Relaxed structures: Zr2Pd2InBi

In Zr2Pd2InBi, every Bi atom was replaced by P or As. Each began in the structure of Zr2Pd2InBi, and the atoms and the lattice relaxed within its symmetry.

Zr2Pd2InBi (I-42d), relaxed in PBEsol (VASP):
{"group": "I-42d", "cell": {"a": 6.367, "c": 12.763}, "sites": [["Bi", "4b", 0, 0, 0.5], ["In", "4a", 0, 0, 0], ["Pd", "8d", 0.2476, 0.75, 0.125], ["Zr", "8c", 0, 0, 0.2451]]}

Zr2Pd2InBi (I-42d), relaxed in mBEEF (VASP):
{"group": "I-42d", "cell": {"a": 6.38, "c": 12.792}, "sites": [["Bi", "4b", 0, 0, 0.5], ["In", "4a", 0, 0, 0], ["Pd", "8d", 0.2499, 0.75, 0.125], ["Zr", "8c", 0, 0, 0.2446]]}

Zr2Pd2InBi (I-42d), relaxed in LDA (SIESTA):
{"group": "I-42d", "cell": {"a": 6.33, "c": 12.683}, "sites": [["Bi", "4b", 0, 0, 0.5], ["In", "4a", 0, 0, 0], ["Pd", "8d", 0.2463, 0.75, 0.125], ["Zr", "8c", 0, 0, 0.2452]]}

Zr2Pd2InP (I-42d), relaxed in PBEsol (VASP):
{"group": "I-42d", "cell": {"a": 6.119, "c": 12.405}, "sites": [["In", "4a", 0, 0, 0], ["P", "4b", 0, 0, 0.5], ["Pd", "8d", 0.2275, 0.75, 0.625], ["Zr", "8c", 0, 0, 0.2462]]}

Zr2Pd2InP (I-42d), relaxed in mBEEF (VASP):
{"group": "I-42d", "cell": {"a": 6.139, "c": 12.452}, "sites": [["In", "4a", 0, 0, 0], ["P", "4b", 0, 0, 0.5], ["Pd", "8d", 0.2287, 0.75, 0.625], ["Zr", "8c", 0, 0, 0.2461]]}

Zr2Pd2InAs (I-42d), relaxed in PBEsol (VASP):
{"group": "I-42d", "cell": {"a": 6.185, "c": 12.487}, "sites": [["As", "4b", 0, 0, 0.5], ["In", "4a", 0, 0, 0], ["Pd", "8d", 0.2352, 0.75, 0.625], ["Zr", "8c", 0, 0, 0.2466]]}

Zr2Pd2InAs (I-42d), relaxed in mBEEF (VASP):
{"group": "I-42d", "cell": {"a": 6.194, "c": 12.524}, "sites": [["As", "4b", 0, 0, 0.5], ["In", "4a", 0, 0, 0], ["Pd", "8d", 0.2335, 0.75, 0.625], ["Zr", "8c", 0, 0, 0.2462]]}

Zr2Pd2InAs (I-42d), relaxed in LDA (SIESTA):
{"group": "I-42d", "cell": {"a": 6.148, "c": 12.415}, "sites": [["As", "4b", 0, 0, 0.5], ["In", "4a", 0, 0, 0], ["Pd", "8d", 0.2362, 0.75, 0.625], ["Zr", "8c", 0, 0, 0.2465]]}
